In2B2P3As (Pmm2)

In2B2P3As was built from In2Ga2P3As (Pmm2; itself made from GaP by substitution) by replacing Ga by B.

Method
PBEsol: plane-wave DFT (VASP), gave the structure
PET-MAD-S 1.6: machine-learned potential, relaxed for itself

Computing times, on virtual CPUs of a shared server
Method | k-points | One run
PBEsol (VASP) | 9×5×7 | 2.5 min on 1 CPU
SCAN (VASP) | 9×5×7 | 7.6 min on 2 CPUs
PET-MAD-S 1.6 | n/a | under 1 s on 1 CPU
One run is the wall time to compute the 8-atom cell from scratch, at fixed geometry with those k-points, plus any analysis of its bands, orbitals and charges, which differs between methods.

The density of states is a broadened average over interpolated bands, and can be 20% or more from the value at the Fermi level itself. The formation energy's elemental references include orthorhombic P.

Structure
The crystal is orthorhombic (Pmm2). Its primitive cell in extended XYZ format, in Å:
8
Lattice="-3.5622 0 0 0 7.2617 0 0 0 -5.601" pbc="T T T"
P -1.781 5.49 -1.063
P -1.781 1.772 -1.063
P 0 0 -4.559
B 0 5.536 -0.027
B 0 1.726 -0.027
As 0 3.631 -4.541
In -1.781 3.631 -2.701
In -1.781 0 -2.822

Properties
Formation energy (eV/atom): PBEsol gives 0.090, PET-MAD-S 1.6 gives −0.010
Volume per atom (Å³): PBEsol gives 18.11, PET-MAD-S 1.6 gives 18.35
Bulk modulus (GPa): PET-MAD-S 1.6 gives 96
Density of states at E_F (states/eV per atom): PBEsol gives 0.09

It has no band gap in PBEsol. Local-orbital PBE in the program CP2K has no result, as it failed a test of convergence.

Stability
At 0 K, PET-MAD-S 1.6 finds no imaginary vibration in a supercell of 32 atoms. In PBEsol it is unstable against its elements.